W2P3 (P63/mmc)

This crystal was derived from W2N3 (P63/mmc) by replacing N by P.

Structure relaxed by rVV10 in our DFT code. Relaxed separately: the hybrid HSE06+D3(BJ) (our DFT code) and r2SCAN+D3(BJ) (VASP).

Computing times, on virtual CPUs of a shared AMD EPYC server
Method | k-points | One run
rVV10 (our DFT code) | 11×11×2 | 17 s on 1 CPU
r2SCAN+D3(BJ) (VASP) | 11×11×2 | not given
HSE06+D3(BJ) (our DFT code) | 10×10×2 | 44 s on 4 CPUs
One run is the wall time to compute the 10-atom cell from scratch, at fixed geometry with those k-points, plus any analysis of its bands, orbitals and charges, which differs between methods.

A machine-learned potential finds that this structure, once disturbed, distorts and gains at least 127 meV per atom. The formation energy's elemental references include orthorhombic P. HSE06+D3(BJ) (our DFT code): In tests on layered crystals, this functional made a layer's own lattice about 1% too small, and put the layers about 3% too close. HSE06+D3(BJ) tends to make a metal's bands too wide and its moments too large, so a GGA is often nearer to measurement. The density of states is a broadened average over interpolated bands, and can be 20% or more from the value at the Fermi level itself. The geometry comes from the rVV10 functional, which tends to make lattice constants too large, by up to about 3%.

data_W2P3
_symmetry_space_group_name_H-M 'P63/mmc'
_symmetry_Int_Tables_number 194
_cell_length_a 3.199
_cell_length_b 3.199
_cell_length_c 18.999
_cell_angle_alpha 90
_cell_angle_beta 90
_cell_angle_gamma 120
loop_
_atom_site_label
_atom_site_fract_x
_atom_site_fract_y
_atom_site_fract_z
P1 0.3333 0.6667 0.25
P2 0.3333 0.6667 0.0746
W1 0.6667 0.3333 0.1624

Formation energy (eV/atom): rVV10 gives −0.088, HSE06+D3(BJ) gives −0.204, r2SCAN+D3(BJ) gives −0.159
Volume per atom (Å³): rVV10 gives 16.84, HSE06+D3(BJ) gives 14.72, r2SCAN+D3(BJ) gives 15.94
Density of states at E_F (states/eV per atom): rVV10 gives 0.76, HSE06+D3(BJ) gives 0.47, r2SCAN+D3(BJ) gives 0.73
Highest phonon at Γ (cm⁻¹): rVV10 gives 378, HSE06+D3(BJ) gives 433, r2SCAN+D3(BJ) gives 401

It has no band gap in rVV10, and the states at the Fermi level are mainly W d and P p. It has none in HSE06+D3(BJ) either.

At 0 K, rVV10 finds a vibration that is very soft or unstable.